Relaxed structures: TiPtGe

In TiPtGe, one Ge atom in 8 was replaced by Al, In or Bi. All runs used one cell of 24 atoms, in which the atoms and the lattice relaxed.

Al substituting for Ge in TiPtGe (F-43m), 1 in 8, spin-polarized, relaxed in PBE (GPAW):
{"group": "F-43m", "cell": {"a": 11.987}, "sites": [["Al", "4d", 0.25, 0.25, 0.75], ["Ge", "4c", 0.25, 0.25, 0.25], ["Ge", "24f", 0, 0, 0.25], ["Pt", "16e", 0.1247, 0.1247, 0.3753], ["Pt", "16e", 0.1255, 0.1255, 0.8745], ["Ti", "4a", 0, 0, 0], ["Ti", "4b", 0, 0, 0.5], ["Ti", "24g", 0.0003, 0.25, 0.25]]}

In substituting for Ge in TiPtGe (F-43m), 1 in 8, spin-polarized, relaxed in PBE (GPAW):
{"group": "F-43m", "cell": {"a": 12.043}, "sites": [["Ge", "4c", 0.25, 0.25, 0.25], ["Ge", "24f", 0, 0, 0.2506], ["In", "4d", 0.25, 0.25, 0.75], ["Pt", "16e", 0.1216, 0.1216, 0.8784], ["Pt", "16e", 0.1249, 0.1249, 0.3751], ["Ti", "4a", 0, 0, 0], ["Ti", "4b", 0, 0, 0.5], ["Ti", "24g", 0.0019, 0.25, 0.25]]}

Bi substituting for Ge in TiPtGe (F-43m), 1 in 8, spin-polarized, relaxed in PBE (GPAW):
{"group": "F-43m", "cell": {"a": 12.083}, "sites": [["Bi", "4d", 0.25, 0.25, 0.75], ["Ge", "4c", 0.25, 0.25, 0.25], ["Ge", "24f", 0, 0, 0.2509], ["Pt", "16e", 0.1202, 0.1202, 0.8798], ["Pt", "16e", 0.1252, 0.1252, 0.3748], ["Ti", "4a", 0, 0, 0], ["Ti", "4b", 0, 0, 0.5], ["Ti", "24g", 0.0046, 0.25, 0.25]]}
